Relaxed structures: BaAu2O4

A uniaxial stress strained BaAu2O4 along [001]. Positive strain is tensile. The atoms and the rest of the lattice relaxed, so that the only stress is the imposed one.

BaAu2O4 (I41/a), relaxed in BEEF-vdW (VASP):
{"group": "I4_1/a", "origin": 2, "cell": {"a": 6.57, "c": 10.433}, "sites": [["Au", "8c", 0, 0, 0], ["Ba", "4b", 0, 0.25, 0.625], ["O", "16f", 0.1504, 0.0172, 0.8289]]}

BaAu2O4 (I41/a), relaxed in r2SCAN+D3(BJ)-ATM (our DFT code):
{"group": "I4_1/a", "origin": 2, "cell": {"a": 6.447, "c": 10.264}, "sites": [["Au", "8c", 0, 0, 0], ["Ba", "4b", 0, 0.25, 0.625], ["O", "16f", 0.1485, 0.0161, 0.8288]]}

BaAu2O4 (I41/a), relaxed in WC (SIESTA):
{"group": "I4_1/a", "origin": 2, "cell": {"a": 6.407, "c": 10.321}, "sites": [["Au", "8c", 0, 0, 0], ["Ba", "4b", 0, 0.25, 0.625], ["O", "16f", 0.1464, 0.0209, 0.8271]]}

BaAu2O4 (I41/a), -1.2% uniaxial strain along [001], relaxed in r2SCAN (our DFT code):
{"group": "I4_1/a", "origin": 2, "cell": {"a": 6.508, "c": 10.147}, "sites": [["Au", "8c", 0, 0, 0], ["Ba", "4b", 0, 0.25, 0.625], ["O", "16f", 0.1494, 0.0147, 0.8279]]}

BaAu2O4 (I41/a), -1.2% uniaxial strain along [001], relaxed in PBEsol (our DFT code):
{"group": "I4_1/a", "origin": 2, "cell": {"a": 6.456, "c": 10.108}, "sites": [["Au", "8c", 0, 0, 0], ["Ba", "4b", 0, 0.25, 0.625], ["O", "16f", 0.15, 0.0165, 0.8277]]}

BaAu2O4 (I41/a), -1.2% uniaxial strain along [001], relaxed in BEEF-vdW (VASP):
{"group": "I4_1/a", "origin": 2, "cell": {"a": 6.604, "c": 10.308}, "sites": [["Au", "8c", 0, 0, 0], ["Ba", "4b", 0, 0.25, 0.625], ["O", "16f", 0.1506, 0.0167, 0.8277]]}

BaAu2O4 (I41/a), -1.2% uniaxial strain along [001], relaxed in r2SCAN+D3(BJ)-ATM (our DFT code):
{"group": "I4_1/a", "origin": 2, "cell": {"a": 6.483, "c": 10.14}, "sites": [["Au", "8c", 0, 0, 0], ["Ba", "4b", 0, 0.25, 0.625], ["O", "16f", 0.1489, 0.0155, 0.8277]]}

BaAu2O4 (I41/a), -1.2% uniaxial strain along [001], relaxed in WC (SIESTA):
{"group": "I4_1/a", "origin": 2, "cell": {"a": 6.444, "c": 10.195}, "sites": [["Au", "8c", 0, 0, 0], ["Ba", "4b", 0, 0.25, 0.625], ["O", "16f", 0.1477, 0.0204, 0.8262]]}

BaAu2O4 (I41/a), +1.2% uniaxial strain along [001], relaxed in r2SCAN (our DFT code):
{"group": "I4_1/a", "origin": 2, "cell": {"a": 6.439, "c": 10.394}, "sites": [["Au", "8c", 0, 0, 0], ["Ba", "4b", 0, 0.25, 0.625], ["O", "16f", 0.1486, 0.0157, 0.8301]]}

BaAu2O4 (I41/a), +1.2% uniaxial strain along [001], relaxed in PBEsol (our DFT code):
{"group": "I4_1/a", "origin": 2, "cell": {"a": 6.386, "c": 10.353}, "sites": [["Au", "8c", 0, 0, 0], ["Ba", "4b", 0, 0.25, 0.625], ["O", "16f", 0.149, 0.0175, 0.8298]]}

BaAu2O4 (I41/a), +1.2% uniaxial strain along [001], relaxed in BEEF-vdW (VASP):
{"group": "I4_1/a", "origin": 2, "cell": {"a": 6.539, "c": 10.558}, "sites": [["Au", "8c", 0, 0, 0], ["Ba", "4b", 0, 0.25, 0.625], ["O", "16f", 0.1502, 0.0176, 0.8299]]}

BaAu2O4 (I41/a), +1.2% uniaxial strain along [001], relaxed in r2SCAN+D3(BJ)-ATM (our DFT code):
{"group": "I4_1/a", "origin": 2, "cell": {"a": 6.413, "c": 10.387}, "sites": [["Au", "8c", 0, 0, 0], ["Ba", "4b", 0, 0.25, 0.625], ["O", "16f", 0.1479, 0.0165, 0.8299]]}

BaAu2O4 (I41/a), +1.2% uniaxial strain along [001], relaxed in WC (SIESTA):
{"group": "I4_1/a", "origin": 2, "cell": {"a": 6.373, "c": 10.442}, "sites": [["Au", "8c", 0, 0, 0], ["Ba", "4b", 0, 0.25, 0.625], ["O", "16f", 0.1452, 0.0215, 0.8279]]}

BaAu2O4 (I41/a), +2.4% uniaxial strain along [001], relaxed in r2SCAN (our DFT code):
{"group": "I4_1/a", "origin": 2, "cell": {"a": 6.407, "c": 10.517}, "sites": [["Au", "8c", 0, 0, 0], ["Ba", "4b", 0, 0.25, 0.625], ["O", "16f", 0.1482, 0.0161, 0.8312]]}

BaAu2O4 (I41/a), +2.4% uniaxial strain along [001], relaxed in PBEsol (our DFT code):
{"group": "I4_1/a", "origin": 2, "cell": {"a": 6.354, "c": 10.476}, "sites": [["Au", "8c", 0, 0, 0], ["Ba", "4b", 0, 0.25, 0.625], ["O", "16f", 0.1484, 0.0178, 0.8308]]}

BaAu2O4 (I41/a), +2.4% uniaxial strain along [001], relaxed in BEEF-vdW (VASP):
{"group": "I4_1/a", "origin": 2, "cell": {"a": 6.509, "c": 10.683}, "sites": [["Au", "8c", 0, 0, 0], ["Ba", "4b", 0, 0.25, 0.625], ["O", "16f", 0.1499, 0.0179, 0.831]]}

BaAu2O4 (I41/a), +2.4% uniaxial strain along [001], relaxed in r2SCAN+D3(BJ)-ATM (our DFT code):
{"group": "I4_1/a", "origin": 2, "cell": {"a": 6.381, "c": 10.51}, "sites": [["Au", "8c", 0, 0, 0], ["Ba", "4b", 0, 0.25, 0.625], ["O", "16f", 0.1473, 0.0169, 0.8308]]}

BaAu2O4 (I41/a), +2.4% uniaxial strain along [001], relaxed in WC (SIESTA):
{"group": "I4_1/a", "origin": 2, "cell": {"a": 6.338, "c": 10.566}, "sites": [["Au", "8c", 0, 0, 0], ["Ba", "4b", 0, 0.25, 0.625], ["O", "16f", 0.1438, 0.0219, 0.8286]]}

BaAu2O4 (I41/a), +2.4% uniaxial strain along [001], other dimensions held, relaxed in r2SCAN (our DFT code):
{"group": "I4_1/a", "origin": 2, "cell": {"a": 6.473, "c": 10.517}, "sites": [["Au", "8c", 0, 0, 0], ["Ba", "4b", 0, 0.25, 0.625], ["O", "16f", 0.1503, 0.0141, 0.8318]]}

BaAu2O4 (I41/a), +2.4% uniaxial strain along [001], other dimensions held, relaxed in PBEsol (our DFT code):
{"group": "I4_1/a", "origin": 2, "cell": {"a": 6.42, "c": 10.476}, "sites": [["Au", "8c", 0, 0, 0], ["Ba", "4b", 0, 0.25, 0.625], ["O", "16f", 0.1507, 0.0157, 0.8315]]}

BaAu2O4 (I41/a), +2.4% uniaxial strain along [001], other dimensions held, relaxed in BEEF-vdW (VASP):
{"group": "I4_1/a", "origin": 2, "cell": {"a": 6.57, "c": 10.683}, "sites": [["Au", "8c", 0, 0, 0], ["Ba", "4b", 0, 0.25, 0.625], ["O", "16f", 0.1518, 0.0162, 0.8315]]}

BaAu2O4 (I41/a), +2.4% uniaxial strain along [001], other dimensions held, relaxed in r2SCAN+D3(BJ)-ATM (our DFT code):
{"group": "I4_1/a", "origin": 2, "cell": {"a": 6.447, "c": 10.51}, "sites": [["Au", "8c", 0, 0, 0], ["Ba", "4b", 0, 0.25, 0.625], ["O", "16f", 0.1494, 0.0149, 0.8315]]}

BaAu2O4 (I41/a), +2.4% uniaxial strain along [001], other dimensions held, relaxed in WC (SIESTA):
{"group": "I4_1/a", "origin": 2, "cell": {"a": 6.408, "c": 10.566}, "sites": [["Au", "8c", 0, 0, 0], ["Ba", "4b", 0, 0.25, 0.625], ["O", "16f", 0.1464, 0.0198, 0.8293]]}
